Relaxed structures: PtSeTe

In a sheet of PtSeTe, a fraction x of the Se atoms was replaced by S. Every composition used one cell of 12 atoms with 4 of these sites, and the atoms and the in-plane lattice relaxed.

A sheet of PtSeTe, relaxed in r2SCAN (VASP):
12
Lattice="7.6982 0 0 -3.8491 6.6668 0 0 0 15.6624" pbc="T T F"
Te 0 0 6.478
Te 3.849 0 6.478
Te -1.925 3.333 6.478
Te 1.925 3.333 6.478
Pt 1.925 1.111 7.889
Pt 5.774 1.111 7.889
Pt 0 4.445 7.889
Pt 3.849 4.445 7.889
Se 0 2.222 9.192
Se 3.849 2.222 9.192
Se -1.925 5.556 9.192
Se 1.925 5.556 9.192

A sheet of Pt4Se3STe4, relaxed in r2SCAN (VASP):
12
Lattice="7.6573 0 0 -3.8286 6.6314 0 0 0 15.7204" pbc="T T F"
Te 1.917 3.317 6.491
Te 5.74 3.317 6.491
Te 3.829 6.628 6.491
Te 3.829 0 6.562
Pt 1.893 1.118 7.929
Pt 5.765 1.118 7.929
Pt 0 4.396 7.929
Pt 3.829 4.421 7.918
S 0 2.21 9.1
Se 3.829 2.22 9.239
Se -1.922 5.522 9.239
Se 1.922 5.522 9.239

A sheet of Pt4Se3STe4, relaxed in PBEsol (VASP):
12
Lattice="7.6355 0 0 -3.8178 6.6126 0 0 0 15.7204" pbc="T T F"
Te 1.912 3.308 6.507
Te 5.723 3.308 6.507
Te 3.818 6.609 6.507
Te 3.818 0 6.582
Pt 1.885 1.116 7.936
Pt 5.75 1.116 7.936
Pt 0 4.381 7.936
Pt 3.818 4.408 7.924
S 0 2.204 9.074
Se 3.818 2.213 9.217
Se -1.916 5.506 9.217
Se 1.916 5.506 9.217

A sheet of Pt2SeSTe2, relaxed in r2SCAN (VASP):
12
Lattice="7.6193 0 0 -3.8097 6.596 0 0 0 15.702" pbc="T T F"
Te -1.905 3.302 6.467
Te 1.905 3.302 6.467
Te 0 6.593 6.539
Te 3.81 6.593 6.539
Pt 1.905 1.124 7.933
Pt 5.715 1.124 7.933
Pt 0 4.372 7.923
Pt 3.81 4.372 7.923
S 0 2.209 9.111
S 3.81 2.209 9.111
Se -1.905 5.487 9.25
Se 1.905 5.487 9.25

A sheet of Pt2SeSTe2, relaxed in PBEsol (VASP):
12
Lattice="7.5942 0 0 -3.7971 6.5751 0 0 0 15.702" pbc="T T F"
Te -1.899 3.292 6.481
Te 1.899 3.292 6.481
Te 0 6.571 6.557
Te 3.797 6.571 6.557
Pt 1.899 1.122 7.94
Pt 5.696 1.122 7.94
Pt 0 4.356 7.929
Pt 3.797 4.356 7.929
S 0 2.201 9.087
S 3.797 2.201 9.087
Se -1.899 5.471 9.229
Se 1.899 5.471 9.229

A sheet of Pt4SeS3Te4, relaxed in r2SCAN (VASP):
12
Lattice="7.5799 0 0 -3.7899 6.5644 0 0 0 15.6837" pbc="T T F"
Te -1.895 3.282 6.443
Te 1.895 3.286 6.517
Te 0.003 6.563 6.517
Te 3.787 6.563 6.517
Pt 1.895 1.094 7.937
Pt 5.685 1.119 7.927
Pt -0.021 4.364 7.927
Pt 3.811 4.364 7.927
S -0.009 2.193 9.122
S 3.799 2.193 9.122
S -1.895 5.46 9.122
Se 1.895 5.47 9.26

A sheet of Pt4SeS3Te4, relaxed in PBEsol (VASP):
12
Lattice="7.553 0 0 -3.7765 6.5411 0 0 0 15.6837" pbc="T T F"
Te -1.888 3.271 6.456
Te 1.888 3.275 6.532
Te 0.004 6.539 6.532
Te 3.773 6.539 6.532
Pt 1.888 1.09 7.945
Pt 5.665 1.117 7.934
Pt -0.023 4.347 7.934
Pt 3.8 4.347 7.934
S -0.008 2.185 9.099
S 3.785 2.185 9.099
S -1.888 5.441 9.099
Se 1.888 5.451 9.24

A sheet of PtSTe, relaxed in r2SCAN (VASP):
12
Lattice="7.5436 0 0 -3.7718 6.5329 0 0 0 15.6654" pbc="T T F"
Te 0 0 6.494
Te 3.772 0 6.494
Te -1.886 3.266 6.494
Te 1.886 3.266 6.494
Pt 1.886 1.089 7.93
Pt 5.658 1.089 7.93
Pt 0 4.355 7.93
Pt 3.772 4.355 7.93
S 0 2.178 9.132
S 3.772 2.178 9.132
S -1.886 5.444 9.132
S 1.886 5.444 9.132
